Relaxed structures: Ru4Rh

In Ru4Rh, every Rh atom was replaced by Ir or Pt. Each began in the structure of Ru4Rh, and the atoms and the lattice relaxed within its symmetry.

Ru4Rh (I4/mmm), relaxed in PBE (VASP):
{"group": "I4/mmm", "cell": {"a": 2.692, "c": 19.13}, "sites": [["Rh", "2a", 0, 0, 0], ["Ru", "4e", 0, 0, 0.1987], ["Ru", "4e", 0, 0, 0.3981]]}

Ru4Rh (I4/mmm), relaxed in WC (SIESTA):
{"group": "I4/mmm", "cell": {"a": 2.675, "c": 19.021}, "sites": [["Rh", "2a", 0, 0, 0], ["Ru", "4e", 0, 0, 0.1988], ["Ru", "4e", 0, 0, 0.3984]]}

Ru4Ir (I4/mmm), relaxed in PBE (VASP):
{"group": "I4/mmm", "cell": {"a": 2.699, "c": 19.142}, "sites": [["Ir", "2a", 0, 0, 0], ["Ru", "4e", 0, 0, 0.1995], ["Ru", "4e", 0, 0, 0.3985]]}

Ru4Pt (I4/mmm), relaxed in WC (SIESTA):
{"group": "I4/mmm", "cell": {"a": 2.692, "c": 19.177}, "sites": [["Pt", "2a", 0, 0, 0], ["Ru", "4e", 0, 0, 0.1979], ["Ru", "4e", 0, 0, 0.3949]]}
